Relaxed structures: WAl12

In WAl12, one W atom in 4 was replaced by Ti or V. All runs used one cell of 52 atoms, in which the atoms and the lattice relaxed.

WAl12 (Im-3), relaxed in r2SCAN:
{"group": "Im-3", "cell": {"a": 7.539}, "sites": [["Al", "24g", 0, 0.187, 0.3072], ["W", "2a", 0, 0, 0]]}

WAl12 (Im-3), relaxed in r2SCAN+SOC:
{"group": "Im-3", "cell": {"a": 7.539}, "sites": [["Al", "24g", 0, 0.1871, 0.3071], ["W", "2a", 0, 0, 0]]}

WAl12 (Im-3), relaxed in HSE06:
{"group": "Im-3", "cell": {"a": 7.554}, "sites": [["Al", "24g", 0, 0.186, 0.308], ["W", "2a", 0, 0, 0]]}

Ti substituting for W in WAl12 (Im-3), 1 in 4, relaxed in r2SCAN:
{"group": "Fm-3", "cell": {"a": 15.104}, "sites": [["Al", "48h", 0, 0.1537, 0.4071], ["Al", "48h", 0, 0.1543, 0.0935], ["Al", "96i", 0.0965, 0.1566, 0.2506], ["Ti", "4a", 0, 0, 0], ["W", "4b", 0, 0, 0.5], ["W", "8c", 0.25, 0.25, 0.25]]}

Ti substituting for W in WAl12 (Im-3), 1 in 4, relaxed in PBEsol:
{"group": "Fm-3", "cell": {"a": 15.1}, "sites": [["Al", "48h", 0, 0.1545, 0.4078], ["Al", "48h", 0, 0.155, 0.0926], ["Al", "96i", 0.0957, 0.1573, 0.2506], ["Ti", "4a", 0, 0, 0], ["W", "4b", 0, 0, 0.5], ["W", "8c", 0.25, 0.25, 0.25]]}

Ti substituting for W in WAl12 (Im-3), 1 in 4, relaxed in r2SCAN+SOC:
{"group": "Fm-3", "cell": {"a": 15.104}, "sites": [["Al", "48h", 0, 0.1537, 0.407], ["Al", "48h", 0, 0.1543, 0.0935], ["Al", "96i", 0.0966, 0.1566, 0.2506], ["Ti", "4a", 0, 0, 0], ["W", "4b", 0, 0, 0.5], ["W", "8c", 0.25, 0.25, 0.25]]}

Ti substituting for W in WAl12 (Im-3), 1 in 4, relaxed in HSE06:
{"group": "Fm-3", "cell": {"a": 15.137}, "sites": [["Al", "48h", 0, 0.1543, 0.4077], ["Al", "48h", 0, 0.1546, 0.0927], ["Al", "96i", 0.0961, 0.1572, 0.2506], ["Ti", "4a", 0, 0, 0], ["W", "4b", 0, 0, 0.5], ["W", "8c", 0.25, 0.25, 0.25]]}

V substituting for W in WAl12 (Im-3), 1 in 4, relaxed in r2SCAN:
{"group": "Fm-3", "cell": {"a": 15.066}, "sites": [["Al", "48h", 0, 0.1517, 0.0925], ["Al", "48h", 0, 0.1538, 0.4067], ["Al", "96i", 0.0963, 0.1565, 0.25], ["V", "4a", 0, 0, 0], ["W", "4b", 0, 0, 0.5], ["W", "8c", 0.25, 0.25, 0.25]]}

V substituting for W in WAl12 (Im-3), 1 in 4, relaxed in PBEsol:
{"group": "Fm-3", "cell": {"a": 15.064}, "sites": [["Al", "48h", 0, 0.1523, 0.0918], ["Al", "48h", 0, 0.1546, 0.4074], ["Al", "96i", 0.0956, 0.1571, 0.25], ["V", "4a", 0, 0, 0], ["W", "4b", 0, 0, 0.5], ["W", "8c", 0.25, 0.25, 0.25]]}

V substituting for W in WAl12 (Im-3), 1 in 4, relaxed in r2SCAN+SOC:
{"group": "Fm-3", "cell": {"a": 15.066}, "sites": [["Al", "48h", 0, 0.1517, 0.0925], ["Al", "48h", 0, 0.1538, 0.4066], ["Al", "96i", 0.0963, 0.1564, 0.25], ["V", "4a", 0, 0, 0], ["W", "4b", 0, 0, 0.5], ["W", "8c", 0.25, 0.25, 0.25]]}

V substituting for W in WAl12 (Im-3), 1 in 4, relaxed in HSE06:
{"group": "Fm-3", "cell": {"a": 15.096}, "sites": [["Al", "48h", 0, 0.1519, 0.0918], ["Al", "48h", 0, 0.1542, 0.4073], ["Al", "96i", 0.0959, 0.157, 0.2499], ["V", "4a", 0, 0, 0], ["W", "4b", 0, 0, 0.5], ["W", "8c", 0.25, 0.25, 0.25]]}
